Relaxed structures: ZrTiN2

Biaxial strain was applied to ZrTiN2 in the (0001) plane. Positive strain is tensile. The atoms and the rest of the lattice relaxed, so that the only stress is the imposed one.

ZrTiN2 (P-6m2), -1.5% biaxial strain in the (0001) plane, relaxed in PBEsol (VASP):
{"group": "P-6m2", "cell": {"a": 3.002, "c": 5.295}, "sites": [["N", "2i", "2/3", "1/3", 0.2641], ["Ti", "1b", 0, 0, 0.5], ["Zr", "1c", "1/3", "2/3", 0]]}

ZrTiN2 (P-6m2), -1.5% biaxial strain in the (0001) plane, relaxed in LDA (GPAW):
{"group": "P-6m2", "cell": {"a": 2.975, "c": 5.252}, "sites": [["N", "2i", "2/3", "1/3", 0.2631], ["Ti", "1b", 0, 0, 0.5], ["Zr", "1c", "1/3", "2/3", 0]]}

ZrTiN2 (P-6m2), -1.5% biaxial strain in the (0001) plane, relaxed in r2SCAN (VASP):
{"group": "P-6m2", "cell": {"a": 3.023, "c": 5.341}, "sites": [["N", "2i", "2/3", "1/3", 0.2635], ["Ti", "1b", 0, 0, 0.5], ["Zr", "1c", "1/3", "2/3", 0]]}

ZrTiN2 (P-6m2), -0.75% biaxial strain in the (0001) plane, relaxed in PBEsol (VASP):
{"group": "P-6m2", "cell": {"a": 3.025, "c": 5.274}, "sites": [["N", "2i", "2/3", "1/3", 0.2636], ["Ti", "1b", 0, 0, 0.5], ["Zr", "1c", "1/3", "2/3", 0]]}

ZrTiN2 (P-6m2), -0.75% biaxial strain in the (0001) plane, relaxed in LDA (GPAW):
{"group": "P-6m2", "cell": {"a": 2.998, "c": 5.232}, "sites": [["N", "2i", "2/3", "1/3", 0.2626], ["Ti", "1b", 0, 0, 0.5], ["Zr", "1c", "1/3", "2/3", 0]]}

ZrTiN2 (P-6m2), -0.75% biaxial strain in the (0001) plane, relaxed in r2SCAN (VASP):
{"group": "P-6m2", "cell": {"a": 3.046, "c": 5.322}, "sites": [["N", "2i", "2/3", "1/3", 0.2629], ["Ti", "1b", 0, 0, 0.5], ["Zr", "1c", "1/3", "2/3", 0]]}

ZrTiN2 (P-6m2), +0.75% biaxial strain in the (0001) plane, relaxed in PBEsol (VASP):
{"group": "P-6m2", "cell": {"a": 3.071, "c": 5.239}, "sites": [["N", "2i", "2/3", "1/3", 0.2627], ["Ti", "1b", 0, 0, 0.5], ["Zr", "1c", "1/3", "2/3", 0]]}

ZrTiN2 (P-6m2), +0.75% biaxial strain in the (0001) plane, relaxed in LDA (GPAW):
{"group": "P-6m2", "cell": {"a": 3.043, "c": 5.197}, "sites": [["N", "2i", "2/3", "1/3", 0.2618], ["Ti", "1b", 0, 0, 0.5], ["Zr", "1c", "1/3", "2/3", 0]]}

ZrTiN2 (P-6m2), +0.75% biaxial strain in the (0001) plane, relaxed in r2SCAN (VASP):
{"group": "P-6m2", "cell": {"a": 3.092, "c": 5.29}, "sites": [["N", "2i", "2/3", "1/3", 0.2618], ["Ti", "1b", 0, 0, 0.5], ["Zr", "1c", "1/3", "2/3", 0]]}

ZrTiN2 (P-6m2), +1.5% biaxial strain in the (0001) plane, relaxed in PBEsol (VASP):
{"group": "P-6m2", "cell": {"a": 3.094, "c": 5.224}, "sites": [["N", "2i", "2/3", "1/3", 0.2622], ["Ti", "1b", 0, 0, 0.5], ["Zr", "1c", "1/3", "2/3", 0]]}

ZrTiN2 (P-6m2), +1.5% biaxial strain in the (0001) plane, relaxed in LDA (GPAW):
{"group": "P-6m2", "cell": {"a": 3.066, "c": 5.181}, "sites": [["N", "2i", "2/3", "1/3", 0.2614], ["Ti", "1b", 0, 0, 0.5], ["Zr", "1c", "1/3", "2/3", 0]]}

ZrTiN2 (P-6m2), +1.5% biaxial strain in the (0001) plane, relaxed in r2SCAN (VASP):
{"group": "P-6m2", "cell": {"a": 3.115, "c": 5.277}, "sites": [["N", "2i", "2/3", "1/3", 0.2613], ["Ti", "1b", 0, 0, 0.5], ["Zr", "1c", "1/3", "2/3", 0]]}

ZrTiN2 (P-6m2), +1.5% biaxial strain in the (0001) plane, other dimensions held, relaxed in PBEsol (VASP):
{"group": "P-6m2", "cell": {"a": 3.094, "c": 5.255}, "sites": [["N", "2i", "2/3", "1/3", 0.2622], ["Ti", "1b", 0, 0, 0.5], ["Zr", "1c", "1/3", "2/3", 0]]}

ZrTiN2 (P-6m2), +1.5% biaxial strain in the (0001) plane, other dimensions held, relaxed in LDA (GPAW):
{"group": "P-6m2", "cell": {"a": 3.066, "c": 5.214}, "sites": [["N", "2i", "2/3", "1/3", 0.2614], ["Ti", "1b", 0, 0, 0.5], ["Zr", "1c", "1/3", "2/3", 0]]}

ZrTiN2 (P-6m2), +1.5% biaxial strain in the (0001) plane, other dimensions held, relaxed in r2SCAN (VASP):
{"group": "P-6m2", "cell": {"a": 3.115, "c": 5.305}, "sites": [["N", "2i", "2/3", "1/3", 0.2613], ["Ti", "1b", 0, 0, 0.5], ["Zr", "1c", "1/3", "2/3", 0]]}
